Relaxed structures: Na2LiSc3S6

In Na2LiSc3S6, one Sc atom in 6 (site 1 of 2) was replaced by Zr or Sb. All runs used one cell of 24 atoms, in which the atoms and the lattice relaxed.

Zr substituting for Sc (site 1 of 2) in Na2LiSc3S6 (P2/m), 1 in 6, spin-polarized, relaxed in PBE (VASP):
24
Lattice="-6.4217 -3.7848 -0.0073 6.4217 -3.7848 0.0073 -0.3168 3.7848 9.163" pbc="T T T"
Sc -3.18 -1.892 0.026
S -1.058 -1.892 1.432
S -1.025 -5.677 1.456
S -4.405 -3.78 1.466
S 2.017 -3.79 1.474
Zr 0.963 -5.677 3.041
Na -2.246 -3.786 2.989
Na 4.176 -3.783 2.996
Sc 0.967 -1.892 3.049
S -3.428 -1.892 4.53
S -0.163 -3.787 4.58
S 3.055 -1.892 4.584
S -0.163 0.003 4.58
Sc 5.124 -1.892 6.103
Sc -1.209 -1.892 6.188
Na -4.491 0.006 6.165
Na 1.931 -0.006 6.172
S 0.742 -1.892 7.74
S -2.335 -0.011 7.691
S 4.086 0.011 7.698
S 0.745 1.892 7.73
Sc 2.834 1.892 9.131
Li -0.316 0.021 9.153
Li -0.316 3.763 9.153

Sb substituting for Sc (site 1 of 2) in Na2LiSc3S6 (P2/m), 1 in 6, relaxed in PBE (VASP):
24
Lattice="-6.4492 -3.8377 0.0264 6.4492 -3.8377 -0.0264 -0.3663 3.8377 9.2715" pbc="T T T"
S -1.144 -5.757 1.369
S 2.025 -3.79 1.427
S -4.424 -3.886 1.454
S -1.078 -1.919 1.475
Na -2.278 -3.841 3.037
Na 4.171 -3.835 3.01
Sb 0.949 -5.757 3.082
Sc 0.95 -1.919 3.076
S 3.029 -1.919 4.601
S -0.213 -3.797 4.684
S -3.3 -1.919 4.743
S -0.213 -0.041 4.684
Na 1.915 -0.008 6.227
Sc -1.331 1.919 6.207
Sc -1.295 -1.919 6.277
Na -4.534 0.008 6.253
S 0.74 -1.919 7.845
S -2.382 0.023 7.797
S 4.067 -0.023 7.771
S 0.692 1.919 7.784
Sc -3.612 -1.919 9.235
Li -0.374 0.02 9.257
Sc -3.566 1.919 9.275
Li -0.374 3.817 9.257
